Relaxed structures: GaBO3

In GaBO3, every Ga atom was replaced by Al, In or Lu. Each began in the structure of GaBO3, and the atoms and the lattice relaxed within its symmetry.

GaBO3 (R-3c), relaxed in PBE (VASP):
{"group": "R-3c", "cell": {"a": 4.632, "c": 14.431}, "sites": [["B", "6a", 0, 0, 0.25], ["Ga", "6b", 0, 0, 0], ["O", "18e", 0, 0.2993, 0.25]]}

GaBO3 (R-3c), relaxed in PBEsol (GPAW):
{"group": "R-3c", "cell": {"a": 4.61, "c": 14.262}, "sites": [["B", "6a", 0, 0, 0.25], ["Ga", "6b", 0, 0, 0], ["O", "18e", 0, 0.2995, 0.25]]}

AlBO3 (R-3c), relaxed in PBE (VASP):
{"group": "R-3c", "cell": {"a": 4.506, "c": 13.905}, "sites": [["Al", "6b", 0, 0, 0], ["B", "6a", 0, 0, 0.25], ["O", "18e", 0, 0.308, 0.25]]}

InBO3 (R-3c), relaxed in PBE (VASP):
{"group": "R-3c", "cell": {"a": 4.896, "c": 15.74}, "sites": [["B", "6a", 0, 0, 0.25], ["In", "6b", 0, 0, 0], ["O", "18e", 0, 0.2833, 0.75]]}

LuBO3 (R-3c), relaxed in PBE (VASP):
{"group": "R-3c", "cell": {"a": 4.962, "c": 16.379}, "sites": [["B", "6a", 0, 0, 0.25], ["Lu", "6b", 0, 0, 0], ["O", "18e", 0, 0.2799, 0.75]]}

AlBO3 (R-3c), held on the lattice of GaBO3, relaxed in PBE (VASP):
{"group": "R-3c", "cell": {"a": 4.632, "c": 14.431}, "sites": [["Al", "6b", 0, 0, 0], ["B", "6a", 0, 0, 0.25], ["O", "18e", 0, 0.3032, 0.25]]}

AlBO3 (R-3c), held on the lattice of GaBO3, relaxed in PBEsol (GPAW):
{"group": "R-3c", "cell": {"a": 4.61, "c": 14.262}, "sites": [["Al", "6b", 0, 0, 0], ["B", "6a", 0, 0, 0.25], ["O", "18e", 0, 0.3036, 0.25]]}
